Crystal record: In2TeS5 (P1)

The starting structure is a calculated one from the Alexandria database (agm005878943).

Method
r2SCAN: meta-GGA DFT (our DFT code), gave the structure
G0W0@HSE06: many-body GW (VASP), at the r2SCAN geometry
PBEsol: plane-wave DFT (our DFT code), relaxed for itself

Computing times, on virtual CPUs of a shared AMD EPYC server
Method | k-points | One run
r2SCAN (our DFT code) | 5×5×5 | 2.4 min on 1 CPU
PBEsol (our DFT code) | 5×5×5 | 71 s on 1 CPU
MVS (VASP) | 5×5×5 | not given
revTPSS (VASP) | 5×5×5 | not given
r2SCAN0 (VASP) | 3×3×3 | not given
HSE06 (our DFT code) | 3×3×3 | 70 s on 1 CPU
G0W0@HSE06 (VASP) | 2×2×2 | not given
evGW@r2SCAN (VASP) | 2×2×2 | not given
One run is the wall time to compute the 8-atom cell from scratch, at fixed geometry with those k-points, plus any analysis of its bands, orbitals and charges, which differs between methods.

The G0W0@HSE06 gap is rough, as its basis and k-mesh aren't fully converged. Spin-orbit coupling is left out of the properties listed below, though the crystal holds Te. The formation energy's elemental references include the S8 molecule.

Structure
data_In2TeS5
_symmetry_space_group_name_H-M 'P1'
_symmetry_Int_Tables_number 1
_cell_length_a 6.741
_cell_length_b 6.743
_cell_length_c 6.82
_cell_angle_alpha 60.5
_cell_angle_beta 60.83
_cell_angle_gamma 67.96
loop_
_atom_site_label
_atom_site_fract_x
_atom_site_fract_y
_atom_site_fract_z
S1 0.1753 0.5813 0.0104
S2 0.6584 0.2081 0.8755
S3 0.6032 0.6869 0.372
S4 0.9612 0.0274 0.3576
S5 0.3418 0.1178 0.6241
In1 0.986 0.9862 0.0137
In2 0.3282 0.0936 0.2717
Te1 0.5502 0.6824 0.7408

Properties
Property | Method and value
Band gap (eV) | r2SCAN gives 2.06, G0W0@HSE06 gives 3.22, PBEsol gives 1.69
Formation energy (eV/atom) | r2SCAN gives −0.404, PBEsol gives −0.281
Volume per atom (Å³) | r2SCAN gives 28.98, PBEsol gives 27.66
Mean static permittivity | r2SCAN gives 16.3, PBEsol gives 16.0

In r2SCAN the gap is indirect; the valence edge is mainly S p; the conduction edge is mainly Te p and S p. evGW@r2SCAN tends to overestimate gaps. The self-consistent evGW@r2SCAN in the program VASP gives a band gap of 3.36 eV.

Stability
At 0 K, r2SCAN finds no imaginary vibration at the zone centre.